Relaxed structures: RbReO4

In RbReO4, one Re atom in 8 was replaced by Mo, Tc or W. All runs used one cell of 48 atoms, in which the atoms and the lattice relaxed.

RbReO4 (I41/a), relaxed in r2SCAN:
{"group": "I4_1/a", "origin": 2, "cell": {"a": 5.889, "c": 12.993}, "sites": [["O", "16f", 0.1175, 0.0395, 0.7011], ["Rb", "4a", 0, 0.25, 0.125], ["Re", "4b", 0, 0.25, 0.625]]}

Mo substituting for Re in RbReO4 (I41/a), 1 in 8, spin-polarized, relaxed in r2SCAN:
{"group": "I-4", "cell": {"a": 8.338, "c": 25.944}, "sites": [["Mo", "2b", 0, 0, 0.5], ["O", "8g", 0.0453, 0.3358, 0.7881], ["O", "8g", 0.0457, 0.8361, 0.0382], ["O", "8g", 0.0459, 0.8292, 0.5379], ["O", "8g", 0.0465, 0.3361, 0.2881], ["O", "8g", 0.0837, 0.7073, 0.4129], ["O", "8g", 0.0849, 0.204, 0.6636], ["O", "8g", 0.087, 0.2049, 0.1627], ["O", "8g", 0.088, 0.7019, 0.9133], ["Rb", "4e", 0, 0, 0.2496], ["Rb", "4f", 0, 0.5, 0.0007], ["Rb", "8g", 0.2481, 0.2505, 0.875], ["Re", "2a", 0, 0, 0], ["Re", "2c", 0, 0.5, 0.25], ["Re", "2d", 0, 0.5, 0.75], ["Re", "8g", 0.2481, 0.2486, 0.625]]}

Mo substituting for Re in RbReO4 (I41/a), 1 in 8, spin-polarized, relaxed in PBEsol:
{"group": "I-4", "cell": {"a": 8.323, "c": 25.923}, "sites": [["Mo", "2b", 0, 0, 0.5], ["O", "8g", 0.0448, 0.8285, 0.538], ["O", "8g", 0.0458, 0.3352, 0.7882], ["O", "8g", 0.0466, 0.8355, 0.0383], ["O", "8g", 0.047, 0.3355, 0.2882], ["O", "8g", 0.0823, 0.7059, 0.4128], ["O", "8g", 0.0849, 0.2033, 0.6638], ["O", "8g", 0.0858, 0.2043, 0.1627], ["O", "8g", 0.0881, 0.7018, 0.9136], ["Rb", "4e", 0, 0, 0.2495], ["Rb", "4f", 0, 0.5, 0.0005], ["Rb", "8g", 0.2483, 0.2514, 0.8753], ["Re", "2a", 0, 0, 0], ["Re", "2c", 0, 0.5, 0.25], ["Re", "2d", 0, 0.5, 0.75], ["Re", "8g", 0.2481, 0.7513, 0.375]]}

Tc substituting for Re in RbReO4 (I41/a), 1 in 8, relaxed in r2SCAN:
{"group": "I-4", "cell": {"a": 8.321, "c": 26.015}, "sites": [["O", "8g", 0.0458, 0.8372, 0.5377], ["O", "8g", 0.0465, 0.3359, 0.288], ["O", "8g", 0.047, 0.336, 0.788], ["O", "8g", 0.0471, 0.836, 0.038], ["O", "8g", 0.0856, 0.7019, 0.4127], ["O", "8g", 0.0858, 0.2024, 0.1631], ["O", "8g", 0.0861, 0.2033, 0.663], ["O", "8g", 0.0865, 0.7035, 0.9132], ["Rb", "4e", 0, 0, 0.2501], ["Rb", "4f", 0, 0.5, 0.0002], ["Rb", "8g", 0.2498, 0.7501, 0.625], ["Re", "2a", 0, 0, 0], ["Re", "2c", 0, 0.5, 0.25], ["Re", "2d", 0, 0.5, 0.75], ["Re", "8g", 0.2495, 0.25, 0.1251], ["Tc", "2b", 0, 0, 0.5]]}

Tc substituting for Re in RbReO4 (I41/a), 1 in 8, relaxed in PBEsol:
{"group": "I-4", "cell": {"a": 8.308, "c": 26.006}, "sites": [["O", "8g", 0.0458, 0.8366, 0.5378], ["O", "8g", 0.0468, 0.3352, 0.2881], ["O", "8g", 0.0473, 0.3353, 0.7881], ["O", "8g", 0.0476, 0.8353, 0.0381], ["O", "8g", 0.0849, 0.7015, 0.4127], ["O", "8g", 0.0852, 0.202, 0.1633], ["O", "8g", 0.0853, 0.203, 0.6631], ["O", "8g", 0.0858, 0.7033, 0.9133], ["Rb", "4e", 0, 0, 0.2501], ["Rb", "4f", 0, 0.5, 0.0002], ["Rb", "8g", 0.2498, 0.2498, 0.375], ["Re", "2a", 0, 0, 0], ["Re", "2c", 0, 0.5, 0.25], ["Re", "2d", 0, 0.5, 0.75], ["Re", "8g", 0.2495, 0.25, 0.1251], ["Tc", "2b", 0, 0, 0.5]]}

Tc substituting for Re in RbReO4 (I41/a), 1 in 8, relaxed in HSE06:
{"group": "I-4", "cell": {"a": 8.426, "c": 26.624}, "sites": [["O", "8g", 0.0498, 0.8421, 0.5365], ["O", "8g", 0.0505, 0.3403, 0.2869], ["O", "8g", 0.051, 0.3404, 0.7869], ["O", "8g", 0.0511, 0.8404, 0.0369], ["O", "8g", 0.0899, 0.698, 0.4115], ["O", "8g", 0.0903, 0.1993, 0.6618], ["O", "8g", 0.0904, 0.1984, 0.162], ["O", "8g", 0.0909, 0.6995, 0.9121], ["Rb", "4e", 0, 0, 0.2501], ["Rb", "4f", 0, 0.5, 0.0003], ["Rb", "8g", 0.2498, 0.25, 0.375], ["Re", "2a", 0, 0, 0], ["Re", "2c", 0, 0.5, 0.25], ["Re", "2d", 0, 0.5, 0.75], ["Re", "8g", 0.2497, 0.25, 0.1251], ["Tc", "2b", 0, 0, 0.5]]}

W substituting for Re in RbReO4 (I41/a), 1 in 8, spin-polarized, relaxed in r2SCAN:
{"group": "I-4", "cell": {"a": 8.343, "c": 25.923}, "sites": [["O", "8g", 0.0448, 0.3358, 0.7881], ["O", "8g", 0.0452, 0.836, 0.0382], ["O", "8g", 0.046, 0.8284, 0.5383], ["O", "8g", 0.0465, 0.3362, 0.2881], ["O", "8g", 0.084, 0.7085, 0.4132], ["O", "8g", 0.0849, 0.2041, 0.6637], ["O", "8g", 0.0871, 0.2058, 0.1626], ["O", "8g", 0.0875, 0.702, 0.9132], ["Rb", "4e", 0, 0, 0.2495], ["Rb", "4f", 0, 0.5, 0.0005], ["Rb", "8g", 0.2481, 0.2504, 0.875], ["Re", "2a", 0, 0, 0], ["Re", "2c", 0, 0.5, 0.25], ["Re", "2d", 0, 0.5, 0.75], ["Re", "8g", 0.2478, 0.2486, 0.625], ["W", "2b", 0, 0, 0.5]]}

W substituting for Re in RbReO4 (I41/a), 1 in 8, spin-polarized, relaxed in PBEsol:
{"group": "I-4", "cell": {"a": 8.329, "c": 25.892}, "sites": [["O", "8g", 0.045, 0.8276, 0.5384], ["O", "8g", 0.0454, 0.3351, 0.7883], ["O", "8g", 0.0461, 0.8355, 0.0383], ["O", "8g", 0.0469, 0.3355, 0.2882], ["O", "8g", 0.0826, 0.7074, 0.4132], ["O", "8g", 0.0847, 0.2035, 0.6638], ["O", "8g", 0.0861, 0.2054, 0.1626], ["O", "8g", 0.0876, 0.7019, 0.9135], ["Rb", "4e", 0, 0, 0.2494], ["Rb", "4f", 0, 0.5, 0.0004], ["Rb", "8g", 0.2482, 0.2513, 0.8752], ["Re", "2a", 0, 0, 0], ["Re", "2c", 0, 0.5, 0.25], ["Re", "2d", 0, 0.5, 0.75], ["Re", "8g", 0.2481, 0.7518, 0.3751], ["W", "2b", 0, 0, 0.5]]}
